Relaxed structures: Bi2Sb2Se3Te3

One point defect at a time was put into Bi2Sb2Se3Te3: Bi-on-Se antisite (6-fold site); Sb vacancy; F interstitial. The perfect cell has 30 atoms. Its lattice was held, and the atoms relaxed.

Bi2Sb2Se3Te3 (C2/m), relaxed in r2SCAN+D3(BJ)-ATM:
{"group": "C2/m", "cell": {"a": 7.307, "b": 4.216, "c": 20.311, "beta": 96.87}, "sites": [["Bi", "4i", 0.2019, 0.5, 0.1056], ["Sb", "4i", 0.1956, 0, 0.5882], ["Se", "2d", 0, 0.5, 0.5], ["Se", "4i", 0.1064, 0.5, 0.8194], ["Te", "2a", 0, 0, 0], ["Te", "4i", 0.1092, 0, 0.3266]]}

A neutral Bi-on-Se antisite (6-fold site) in Bi2Sb2Se3Te3 (C2/m), 30-atom cell, relaxed in r2SCAN+D3(BJ):
{"group": "C2/m", "cell": {"a": 7.297, "b": 12.642, "c": 20.207, "beta": 96.92}, "sites": [["Bi", "2d", 0, 0.5, 0.5], ["Bi", "4i", 0.2014, 0.5, 0.1055], ["Bi", "8j", 0.2021, 0.1666, 0.106], ["Sb", "4i", 0.2005, 0, 0.5951], ["Sb", "8j", 0.202, 0.3317, 0.5914], ["Se", "4h", 0, 0.1675, 0.5], ["Se", "4i", 0.1054, 0.5, 0.8182], ["Se", "8j", 0.1063, 0.1663, 0.8185], ["Te", "2a", 0, 0, 0], ["Te", "4g", 0, 0.3327, 0], ["Te", "4i", 0.1144, 0, 0.3214], ["Te", "8j", 0.0981, 0.3373, 0.3209]]}

A neutral Bi-on-Se antisite (6-fold site) in Bi2Sb2Se3Te3 (C2/m), 30-atom cell, relaxed in rVV10:
{"group": "C2/m", "cell": {"a": 7.469, "b": 12.93, "c": 19.994, "beta": 97.12}, "sites": [["Bi", "2d", 0, 0.5, 0.5], ["Bi", "4i", 0.2025, 0.5, 0.108], ["Bi", "8j", 0.203, 0.1669, 0.1085], ["Sb", "4i", 0.1972, 0, 0.5966], ["Sb", "8j", 0.2002, 0.3312, 0.5954], ["Se", "4h", 0, 0.1668, 0.5], ["Se", "4i", 0.104, 0.5, 0.8132], ["Se", "8j", 0.104, 0.1662, 0.8134], ["Te", "2a", 0, 0, 0], ["Te", "4g", 0, 0.333, 0], ["Te", "4i", 0.1136, 0, 0.3159], ["Te", "8j", 0.0995, 0.3377, 0.3153]]}

A neutral Bi-on-Se antisite (6-fold site) in Bi2Sb2Se3Te3 (C2/m), 30-atom cell, relaxed in r2SCAN+D3(BJ)-ATM:
{"group": "C2/m", "cell": {"a": 7.307, "b": 12.648, "c": 20.311, "beta": 96.87}, "sites": [["Bi", "2d", 0, 0.5, 0.5], ["Bi", "4i", 0.2014, 0.5, 0.1052], ["Bi", "8j", 0.2019, 0.1667, 0.1056], ["Sb", "4i", 0.2007, 0, 0.5949], ["Sb", "8j", 0.202, 0.3318, 0.591], ["Se", "4h", 0, 0.1677, 0.5], ["Se", "4i", 0.1059, 0.5, 0.8192], ["Se", "8j", 0.1065, 0.1664, 0.8193], ["Te", "2a", 0, 0, 0], ["Te", "4g", 0, 0.3329, 0], ["Te", "4i", 0.1146, 0, 0.3221], ["Te", "8j", 0.0983, 0.3373, 0.3217]]}

A neutral Sb vacancy in Bi2Sb2Se3Te3 (C2/m), 30-atom cell, spin-polarized, relaxed in r2SCAN+D3(BJ):
29
Lattice="-6.32 3.6497 -0.0002 6.3193 3.6484 0.0004 -2.1074 -1.2167 -20.0601" pbc="T T T"
Bi 0.01 0.006 -17.953
Bi -2.102 3.654 -17.944
Bi 2.113 3.65 -17.944
Se -2.097 1.222 -16.429
Se 2.115 1.221 -16.419
Se 0.009 4.871 -16.429
Te -4.215 2.423 -13.456
Te -0.01 2.437 -13.456
Te 4.201 2.425 -13.444
Sb 0.014 0.008 -11.704
Sb -2.118 3.622 -11.696
Sb 2.077 3.653 -11.696
Se -2.113 1.244 -10.059
Se 2.072 1.196 -10.054
Se 0.02 4.846 -10.059
Sb -4.231 2.421 -8.179
Sb -0.02 2.424 -8.179
Te 0.042 0.024 -6.664
Te -2.124 3.562 -6.654
Te 2.022 3.678 -6.654
Se -2.095 1.197 -3.673
Se 2.142 1.237 -3.679
Se -0.012 4.885 -3.673
Bi -4.206 2.439 -2.17
Bi 0.009 2.437 -2.17
Bi 4.222 2.438 -2.131
Te 0.025 0.015 -0.016
Te -2.095 3.64 -0.017
Te 2.104 3.664 -0.016

A neutral Sb vacancy in Bi2Sb2Se3Te3 (C2/m), 30-atom cell, spin-polarized, relaxed in rVV10:
29
Lattice="-6.4668 3.7315 0.001 6.4687 3.7347 -0.0019 -2.1518 -1.2423 -19.8394" pbc="T T T"
Bi 0.01 0.006 -17.724
Bi -2.148 3.739 -17.706
Bi 2.166 3.736 -17.707
Se -2.144 1.254 -16.151
Se 0.015 4.982 -16.152
Se 2.174 1.255 -16.145
Te -4.309 2.481 -13.405
Te -0.004 2.494 -13.406
Te 4.291 2.478 -13.424
Sb 0.017 0.01 -11.624
Sb -2.165 3.693 -11.618
Sb 2.118 3.745 -11.619
Se 2.075 1.198 -9.932
Se -2.15 1.303 -9.917
Se 0.055 4.953 -9.918
Sb -4.326 2.473 -7.947
Sb -0.02 2.483 -7.948
Te -0.069 -0.04 -6.394
Te 2.23 3.674 -6.434
Te -2.17 3.826 -6.433
Se -2.144 1.244 -3.779
Se 2.18 1.259 -3.79
Se 0.007 4.987 -3.78
Bi -4.304 2.491 -2.226
Bi 0.007 2.493 -2.227
Bi 4.321 2.495 -2.208
Te 0.026 0.015 -0.04
Te -2.141 3.73 -0.046
Te 2.162 3.747 -0.047

A neutral Sb vacancy in Bi2Sb2Se3Te3 (C2/m), 30-atom cell, spin-polarized, relaxed in r2SCAN+D3(BJ)-ATM:
29
Lattice="-6.3262 3.6501 0.0007 6.3282 3.6536 -0.0014 -2.1062 -1.216 -20.1649" pbc="T T T"
Bi 0.016 0.009 -18.055
Bi -2.096 3.66 -18.046
Bi 2.124 3.658 -18.047
Se -2.092 1.226 -16.532
Se 2.124 1.226 -16.524
Se 0.017 4.879 -16.533
Te -4.222 2.424 -13.514
Te -0.01 2.435 -13.515
Te 4.209 2.43 -13.503
Sb 0.013 0.008 -11.761
Sb -2.12 3.622 -11.756
Sb 2.079 3.656 -11.757
Se -2.117 1.246 -10.117
Se 2.073 1.197 -10.112
Se 0.023 4.847 -10.118
Sb -4.236 2.42 -8.233
Sb -0.02 2.425 -8.234
Te 0.054 0.031 -6.711
Te -2.127 3.551 -6.704
Te 2.013 3.686 -6.704
Se -2.093 1.202 -3.67
Se 2.146 1.239 -3.676
Se -0.004 4.89 -3.671
Bi -4.206 2.442 -2.167
Bi 0.014 2.441 -2.168
Bi 4.232 2.443 -2.133
Te 0.026 0.015 -0.014
Te -2.093 3.646 -0.014
Te 2.113 3.668 -0.015

A neutral F interstitial in Bi2Sb2Se3Te3 (C2/m), 30-atom cell, relaxed in r2SCAN+D3(BJ):
31
Lattice="-6.32 3.6497 -0.0002 6.3193 3.6484 0.0004 -2.1074 -1.2167 -20.0601" pbc="T T T"
Te 0.079 2.394 -19.918
Te 4.141 2.391 -19.915
Te -4.207 2.521 -19.919
Bi -0.024 -0.014 -17.868
Bi -2.074 3.635 -17.859
Bi 2.111 3.685 -17.859
Se 2.113 1.22 -16.355
Se -2.099 1.216 -16.302
Se 0.003 4.872 -16.301
Te -4.207 2.433 -13.625
Te 0.003 2.438 -13.625
Te 4.187 2.418 -13.612
Sb -0.008 -0.005 -11.913
Sb -2.109 3.644 -11.902
Sb 2.101 3.65 -11.902
Se -2.109 1.191 -10.133
Se 2.118 1.223 -10.125
Se -0.024 4.876 -10.133
Sb -4.223 2.424 -8.36
Sb -0.013 2.429 -8.36
Sb 4.204 2.427 -8.311
Te 0.046 0.027 -6.649
Te -2.124 3.605 -6.642
Te 2.06 3.656 -6.642
F 4.214 2.433 -4.815
Se 1.842 1.063 -3.523
Se -2.1 1.527 -3.522
Se 0.272 4.716 -3.521
Bi 4.22 2.436 -2.716
Bi -4.207 2.438 -1.872
Bi 0.007 2.436 -1.871

A neutral F interstitial in Bi2Sb2Se3Te3 (C2/m), 30-atom cell, relaxed in rVV10:
31
Lattice="-6.4668 3.7315 0.001 6.4687 3.7347 -0.0019 -2.1518 -1.2423 -19.8394" pbc="T T T"
Te 4.24 2.448 -19.74
Te 0.086 2.451 -19.745
Te -4.301 2.581 -19.744
Bi -0.024 -0.014 -17.657
Bi -2.123 3.72 -17.649
Bi 2.162 3.768 -17.65
Se -2.147 1.243 -16.074
Se 2.16 1.247 -16.116
Se 0.005 4.986 -16.075
Te -4.299 2.494 -13.542
Te 0.012 2.496 -13.543
Te 4.321 2.495 -13.541
Sb 0.017 0.01 -11.802
Sb -2.139 3.738 -11.805
Sb 2.17 3.745 -11.806
Se -2.158 1.232 -9.997
Se 2.164 1.249 -9.989
Se -0.01 4.981 -9.998
Sb -4.329 2.475 -8.165
Sb -0.019 2.48 -8.166
Sb 4.295 2.48 -8.153
Te 0.007 0.004 -6.445
Te -2.173 3.704 -6.444
Te 2.123 3.732 -6.445
F 4.326 2.498 -4.806
Se 1.928 1.113 -3.6
Se -2.152 1.521 -3.59
Se 0.243 4.842 -3.591
Bi 4.317 2.492 -2.633
Bi -4.304 2.492 -1.944
Bi 0.008 2.493 -1.945

A neutral F interstitial in Bi2Sb2Se3Te3 (C2/m), 30-atom cell, relaxed in r2SCAN+D3(BJ)-ATM:
31
Lattice="-6.3262 3.6501 0.0007 6.3282 3.6536 -0.0014 -2.1062 -1.216 -20.1649" pbc="T T T"
Te 0.085 2.4 -20.017
Te 4.155 2.399 -20.015
Te -4.206 2.523 -20.016
Bi -0.019 -0.011 -17.964
Bi -2.07 3.64 -17.956
Bi 2.12 3.691 -17.957
Se 2.122 1.225 -16.451
Se -2.097 1.22 -16.398
Se 0.01 4.878 -16.399
Te -4.211 2.434 -13.687
Te 0.005 2.44 -13.687
Te 4.196 2.423 -13.675
Sb -0.007 -0.004 -11.974
Sb -2.109 3.646 -11.965
Sb 2.105 3.654 -11.965
Se -2.111 1.191 -10.19
Se 2.123 1.225 -10.183
Se -0.022 4.88 -10.191
Sb -4.229 2.424 -8.412
Sb -0.013 2.43 -8.413
Sb 4.208 2.43 -8.368
Te 0.045 0.026 -6.701
Te -2.126 3.606 -6.695
Te 2.062 3.659 -6.696
F 4.221 2.437 -4.834
Se 1.844 1.065 -3.522
Se -2.099 1.533 -3.522
Se 0.28 4.719 -3.523
Bi 4.229 2.442 -2.737
Bi -4.208 2.439 -1.868
Bi 0.01 2.44 -1.869
